Trigonal AuCuCl2 from first principles

The starting structure is that of CuCl (P6_3mc), with half of the Cu replaced by Au in one ordered arrangement.

GPAW relaxed the cell in PBE, with GPAW's PBE PAW data sets, plane waves to 550 eV, Gaussian smearing of 0.02 eV. That geometry also served for the hybrid PBEsol0 (PySCF) and SCAN (VASP). A copy was also relaxed with the machine-learned potential PET-OMat-S.

Computing times, on virtual CPUs of a shared server
Method | k-points | One run
PBE (GPAW) | 9×9×4 | 52 s on 2 CPUs
SCAN (VASP) | 9×9×4 | not given
PBEsol0 (PySCF) | 5×5×2 | not given
PET-OMat-S | n/a | under 1 s on 1 CPU
One run is the wall time to compute the 4-atom cell from scratch, at fixed geometry with those k-points, plus any analysis of its bands, orbitals and charges, which differs between methods.

A machine-learned potential finds that this structure, once disturbed, distorts and gains at least 130 meV per atom.

The crystal is trigonal (P3m1). Its primitive cell in JSON:
{"lattice_angstrom": [[3.7618, 0.0, 0.0], [-1.8809, 3.2578, 0.0], [0.0, 0.0, 7.3409]], "species": ["Cl", "Cl", "Cu", "Au"], "fractional": [[0.0, 0.0, 0.5584], [0.6667, 0.3333, 0.9996], [0.0, 0.0, 0.8609], [0.6667, 0.3333, 0.3311]]}

Cu has 4 Cl at 2.22 to 2.40 Å; Au has 4 Cl at 2.43 to 2.74 Å.

Property | Method and value
Band gap (eV) | PBE gives 0.22, PBEsol0 gives 1.57, SCAN gives 0.35
Formation energy (eV/atom) | PBE gives −0.169, PET-OMat-S gives −0.273
Volume per atom (Å³) | PBE gives 22.49, PET-OMat-S gives 22.02
Highest TO phonon at Γ (cm⁻¹) | PBE gives 283, PET-OMat-S gives 288

The PBE gap is so narrow that the bands may be crossed or inverted.

At 0 K, PBE finds it unstable, with imaginary vibration at the zone centre (down to 56i cm⁻¹).